Cubic Rb2KYF6 from first principles

The starting structure is a calculated one from the Materials Cloud three-dimensional crystals database, as copied in the data set Massive Atomic Diversity.

The geometry is from HSE06 (VASP, 520 eV cutoff) under symmetry constraints. Values from r2SCAN (VASP) and the machine-learned potential SevenNet-0 follow a separate relaxation.

Computing times, on virtual CPUs of a shared Intel Xeon server
Method | k-points | One run
HSE06 (VASP) | 2×2×2 | not given
r2SCAN (VASP) | 5×5×5 | not given
TPSS (Quantum ESPRESSO) | 5×5×5 | 12 min on 2 CPUs
B3LYP (Quantum ESPRESSO) | 3×3×3 | 5.2 min on 16 CPUs
HSE06+BSE (VASP) | 4×4×4 | not given
SevenNet-0 | n/a | under 1 s on 1 CPU
One run is the wall time to compute the 10-atom cell from scratch, at fixed geometry with those k-points, plus any analysis of its bands, orbitals and charges, which differs between methods. Semilocal runs correct the energies, forces and stresses of HSE06 (VASP) for a coarse k-mesh, and a single run's time leaves them out. The time of a method with +BSE in its name includes its semilocal bands and screening, but not the run whose gap it borrows.

A machine-learned potential finds that this structure, once disturbed, distorts and gains at least 30 meV per atom. Optical values are for the mean permittivity over polarisations, from direct transitions, broadened by 0.1 eV or more, and lack excitons, local fields and phonons. They have a k-mesh of their own (8×8×8), which can leave them a few per cent off. For HSE06 they come from its own bands, often on a coarser mesh. The onset of absorption is not the band gap. In tests on known crystals, it was typically 23% too low in PBEsol and 8% too low in r2SCAN, but 9% too high with the hybrid HSE06. In tests on transparent crystals, the index at 589 nm was typically 11% too high in PBEsol and 6% too high in r2SCAN, and 3 or 4% off with the hybrid HSE06. The HSE06 k-mesh is coarse, which can put its gap about 0.1 eV off.

{"space_group": "Fm-3m (No. 225)", "abc_angstrom": [9.393, 9.393, 9.393], "angles": [90, 90, 90], "sites": [["F", "24e", 0, 0, 0.2703], ["K", "4a", 0, 0, 0], ["Rb", "8c", 0.25, 0.25, 0.25], ["Y", "4b", 0, 0, 0.5]]}

K has 6 F at 2.54 Å; Y has 6 F at 2.16 Å.

At 0 K, PBEsol in the program GPAW finds it unstable, with imaginary vibration at the zone centre (down to 89i cm⁻¹).

Property | Method and value
Band gap (eV) | HSE06 gives 8.15, r2SCAN gives 7.02
Formation energy (eV/atom) | HSE06 gives −3.448, r2SCAN gives −3.571, SevenNet-0 gives −3.289
Volume per atom (Å³) | HSE06 gives 20.72, r2SCAN gives 20.20, SevenNet-0 gives 21.38
Onset of strong absorption (10 per μm), in eV | HSE06 gives 9.67, r2SCAN gives 8.60
Reflectance at 589 nm (%) | HSE06 gives 2.6, r2SCAN gives 3.1
Refractive index at 589 nm | HSE06 gives 1.39, r2SCAN gives 1.43

In HSE06 the gap is direct; the valence edge is mainly F p; the conduction edge is mainly Rb s and F s. Excitons were added by the Bethe-Salpeter equation (HSE06+BSE, in VASP), on PBEsol bands moved rigidly to the gap of HSE06. In tests, such excitons' binding energies lay up to 35% above those of published calculations. The ions are held still. In a polar crystal their screening weakens the real binding, at times severalfold if it is well under 1 eV. The equation's k-mesh and limited bands can put its refractive index 5% off, or 10% near the absorption edge. HSE06's gap is often 1 to 3 eV too narrow in a wide-gap crystal, and about 1 eV in a thin film, which puts the excitons too low by as much, and an index up to 15% too high. In HSE06+BSE, the lowest direct exciton's binding energy is 1.61 eV, the lowest bright exciton's energy is 6.77 eV, the onset of strong absorption is 6.57 eV and the mean refractive index at 589 nm is 1.47. The binding energy counts from the smallest direct gap, and that exciton is dark or weak.